Relaxed structures: ZrN

In ZrN, every Zr atom was replaced by Cr, In or Hf. Each began in the structure of ZrN, and the atoms and the lattice relaxed within its symmetry.

CrN (Fm-3m), spin-polarized, not the ground state, relaxed in PBE (CP2K) (doubtful):
{"group": "Fm-3m", "cell": {"a": 4.181}, "sites": [["Cr", "4a", 0, 0, 0], ["N", "4b", 0, 0, 0.5]]}

InN (Fm-3m), held on the lattice of ZrN, relaxed in PBE (CP2K):
{"group": "Fm-3m", "cell": {"a": 4.612}, "sites": [["In", "4a", 0, 0, 0], ["N", "4b", 0, 0, 0.5]]}
